Relaxed structures: CaSn2Bi2

Biaxial strain was applied to CaSn2Bi2 in the (10-10) plane. Positive strain is tensile. Indices refer to the conventional cell of the ordered crystal (R-3m). The atoms and the rest of the lattice relaxed, so that the only stress is the imposed one.

CaSn2Bi2 (R-3m), relaxed in PBEsol (our DFT code):
{"group": "R-3m", "cell": {"a": 4.517, "c": 26.701}, "sites": [["Bi", "6c", 0, 0, 0.4058], ["Ca", "3a", 0, 0, 0], ["Sn", "6c", 0, 0, 0.2031]]}

CaSn2Bi2 (R-3m), relaxed in HSE06 (our DFT code):
{"group": "R-3m", "cell": {"a": 4.532, "c": 27.397}, "sites": [["Bi", "6c", 0, 0, 0.4062], ["Ca", "3a", 0, 0, 0], ["Sn", "6c", 0, 0, 0.2046]]}

CaSn2Bi2 (R-3m), relaxed in LDA (CP2K):
{"group": "R-3m", "cell": {"a": 4.456, "c": 26.559}, "sites": [["Bi", "6c", 0, 0, 0.4054], ["Ca", "3a", 0, 0, 0], ["Sn", "6c", 0, 0, 0.2037]]}

CaSn2Bi2 (R-3m), -1% biaxial strain in the (10-10) plane, relaxed in r2SCAN (our DFT code):
{"group": "C2/m", "cell": {"a": 7.912, "b": 4.494, "c": 9.439, "beta": 106.6}, "sites": [["Bi", "4i", 0.0943, 0.5, 0.783], ["Ca", "2a", 0, 0, 0], ["Sn", "4i", 0.2041, 0, 0.6124]]}

CaSn2Bi2 (R-3m), -1% biaxial strain in the (10-10) plane, relaxed in PBEsol (our DFT code):
{"group": "C2/m", "cell": {"a": 7.892, "b": 4.472, "c": 9.217, "beta": 107.08}, "sites": [["Bi", "4i", 0.0945, 0.5, 0.7832], ["Ca", "2a", 0, 0, 0], ["Sn", "4i", 0.2029, 0, 0.6088]]}

CaSn2Bi2 (R-3m), -1% biaxial strain in the (10-10) plane, relaxed in HSE06 (our DFT code):
{"group": "C2/m", "cell": {"a": 7.904, "b": 4.486, "c": 9.435, "beta": 106.62}, "sites": [["Bi", "4i", 0.0939, 0.5, 0.7818], ["Ca", "2a", 0, 0, 0], ["Sn", "4i", 0.2042, 0, 0.6128]]}

CaSn2Bi2 (R-3m), -1% biaxial strain in the (10-10) plane, relaxed in LDA (CP2K):
{"group": "C2/m", "cell": {"a": 7.779, "b": 4.412, "c": 9.16, "beta": 106.89}, "sites": [["Bi", "4i", 0.0949, 0.5, 0.7842], ["Ca", "2a", 0, 0, 0], ["Sn", "4i", 0.2033, 0, 0.6102]]}

CaSn2Bi2 (R-3m), -2% biaxial strain in the (10-10) plane, relaxed in r2SCAN (our DFT code):
{"group": "C2/m", "cell": {"a": 7.969, "b": 4.448, "c": 9.374, "beta": 107.24}, "sites": [["Bi", "4i", 0.0946, 0.5, 0.7836], ["Ca", "2a", 0, 0, 0], ["Sn", "4i", 0.2038, 0, 0.6117]]}

CaSn2Bi2 (R-3m), -2% biaxial strain in the (10-10) plane, relaxed in PBEsol (our DFT code):
{"group": "C2/m", "cell": {"a": 7.96, "b": 4.426, "c": 9.161, "beta": 107.82}, "sites": [["Bi", "4i", 0.0949, 0.5, 0.7838], ["Ca", "2a", 0, 0, 0], ["Sn", "4i", 0.2026, 0, 0.6083]]}

CaSn2Bi2 (R-3m), -2% biaxial strain in the (10-10) plane, relaxed in HSE06 (our DFT code):
{"group": "C2/m", "cell": {"a": 7.959, "b": 4.441, "c": 9.371, "beta": 107.26}, "sites": [["Bi", "4i", 0.094, 0.5, 0.7821], ["Ca", "2a", 0, 0, 0], ["Sn", "4i", 0.2037, 0, 0.6119]]}

CaSn2Bi2 (R-3m), -2% biaxial strain in the (10-10) plane, relaxed in LDA (CP2K):
{"group": "C2/m", "cell": {"a": 7.843, "b": 4.367, "c": 9.101, "beta": 107.58}, "sites": [["Bi", "4i", 0.0952, 0.5, 0.7848], ["Ca", "2a", 0, 0, 0], ["Sn", "4i", 0.2028, 0, 0.6096]]}

CaSn2Bi2 (R-3m), -3% biaxial strain in the (10-10) plane, relaxed in r2SCAN (our DFT code):
{"group": "C2/m", "cell": {"a": 8.033, "b": 4.403, "c": 9.313, "beta": 107.92}, "sites": [["Bi", "4i", 0.0949, 0.5, 0.7844], ["Ca", "2a", 0, 0, 0], ["Sn", "4i", 0.2027, 0, 0.6112]]}

CaSn2Bi2 (R-3m), -3% biaxial strain in the (10-10) plane, relaxed in PBEsol (our DFT code):
{"group": "C2/m", "cell": {"a": 8.031, "b": 4.381, "c": 9.106, "beta": 108.59}, "sites": [["Bi", "4i", 0.0954, 0.5, 0.7845], ["Ca", "2a", 0, 0, 0], ["Sn", "4i", 0.2021, 0, 0.6079]]}

CaSn2Bi2 (R-3m), -3% biaxial strain in the (10-10) plane, relaxed in HSE06 (our DFT code):
{"group": "C2/m", "cell": {"a": 8.019, "b": 4.395, "c": 9.308, "beta": 107.92}, "sites": [["Bi", "4i", 0.0943, 0.5, 0.7825], ["Ca", "2a", 0, 0, 0], ["Sn", "4i", 0.2034, 0, 0.6112]]}

CaSn2Bi2 (R-3m), -3% biaxial strain in the (10-10) plane, relaxed in LDA (CP2K):
{"group": "C2/m", "cell": {"a": 7.911, "b": 4.322, "c": 9.043, "beta": 108.3}, "sites": [["Bi", "4i", 0.0956, 0.5, 0.7855], ["Ca", "2a", 0, 0, 0], ["Sn", "4i", 0.202, 0, 0.6092]]}

CaSn2Bi2 (R-3m), -3% biaxial strain in the (10-10) plane, other dimensions held, relaxed in r2SCAN (our DFT code):
{"group": "C2/m", "cell": {"a": 7.862, "b": 4.403, "c": 9.242, "beta": 106.47}, "sites": [["Bi", "4i", 0.094, 0.5, 0.7841], ["Ca", "2a", 0, 0, 0], ["Sn", "4i", 0.2041, 0, 0.6099]]}

CaSn2Bi2 (R-3m), -3% biaxial strain in the (10-10) plane, other dimensions held, relaxed in PBEsol (our DFT code):
{"group": "C2/m", "cell": {"a": 7.823, "b": 4.381, "c": 9.019, "beta": 106.81}, "sites": [["Bi", "4i", 0.094, 0.5, 0.7848], ["Ca", "2a", 0, 0, 0], ["Sn", "4i", 0.2025, 0, 0.6069]]}

CaSn2Bi2 (R-3m), -3% biaxial strain in the (10-10) plane, other dimensions held, relaxed in HSE06 (our DFT code):
{"group": "C2/m", "cell": {"a": 7.849, "b": 4.395, "c": 9.237, "beta": 106.45}, "sites": [["Bi", "4i", 0.0932, 0.5, 0.7824], ["Ca", "2a", 0, 0, 0], ["Sn", "4i", 0.204, 0, 0.6101]]}

CaSn2Bi2 (R-3m), -3% biaxial strain in the (10-10) plane, other dimensions held, relaxed in LDA (CP2K):
{"group": "C2/m", "cell": {"a": 7.718, "b": 4.322, "c": 8.965, "beta": 106.68}, "sites": [["Bi", "4i", 0.0945, 0.5, 0.7855], ["Ca", "2a", 0, 0, 0], ["Sn", "4i", 0.203, 0, 0.6081]]}
